Relaxed structures: In3GaN4

The amount of Si in In3GaN4 was varied, by putting it in place of one N atom (site 4 of 4) in cells of 32, 16 and 8 atoms. In each cell the atoms and the lattice relaxed.

Si substituting for N (site 4 of 4) in In3GaN4 (Pm), 6.25% Si, spin-polarized, relaxed in LDA (VASP):
32
Lattice="-5.6076 0 -6.0428 5.6708 0 -6.1016 -5.6392 -6.797 0.0294" pbc="T T T"
N -2.13 -3.494 -9.954
In 0.111 0 -10.035
Ga -2.827 -3.456 -8.124
N -4.774 -3.393 -8.079
N 0.865 -3.404 -8.108
Ga -2.723 0 -8.083
N 0.766 0 -7.992
Ga 2.696 0 -7.839
N -7.8 -5.024 -7.252
N -2.161 -1.773 -7.281
In -0.019 -5.127 -7.179
N -2.195 -5.072 -7.106
In -5.659 -1.67 -7.149
In 0.004 -1.748 -7.064
In -5.635 -5.049 -7.034
In -8.606 -4.965 -5.253
In -2.967 -1.832 -5.283
N 0.545 -5.062 -5.118
N -4.81 -5.04 -5.078
N 0.829 -1.757 -5.108
N -5.094 -1.735 -5.089
In -2.687 -5.065 -5
In 2.952 -1.732 -5.03
In -5.649 -3.454 -3.964
In -0.01 -3.343 -3.993
In 0.326 0 -4.038
N -2.162 -3.303 -3.882
N 3.535 0 -3.889
Si -2.1 0 -3.846
Ga -2.859 -3.341 -2.052
N 0.959 0 -1.977
N -2.227 -1.725 -1.033

Si substituting for N (site 4 of 4) in In3GaN4 (Pm), 12.5% Si, relaxed in LDA (VASP):
16
Lattice="-5.758 -3.3782 0.0768 5.758 -3.3782 -0.0768 -0.0827 -3.3782 6.2155" pbc="T T T"
In 2.807 -5.044 0.838
In -2.951 -5.091 0.915
N 0.681 -5.111 0.924
N 0.681 -1.646 0.924
In -0.05 -6.756 2.105
In 0.308 -3.378 2.1
N 3.493 -3.378 2.173
Si -2.085 -3.378 2.435
Ga -2.918 -6.756 4.188
N 0.63 -6.756 4.178
N 0.916 -3.378 4.169
Ga 2.565 -6.756 4.318
N 3.419 -5.086 5.026
In -0.146 -8.508 5.129
N -2.339 -5.048 5.102
In -0.146 -5.005 5.129

Si substituting for N (site 4 of 4) in In3GaN4 (Pm), 25% Si, relaxed in LDA (VASP):
8
Lattice="0 -3.3182 0 -5.9206 0 0.1362 0.1462 0 -6.5402" pbc="T T T"
In -2.972 -1.659 -5.714
N -5.08 -1.659 -5.501
In -5.507 0 -4.19
Si -2.072 0 -4.003
N -5.035 0 -1.989
Ga -3.097 0 -1.892
N -2.316 -1.659 -1.129
In -0.096 -1.659 -1.127
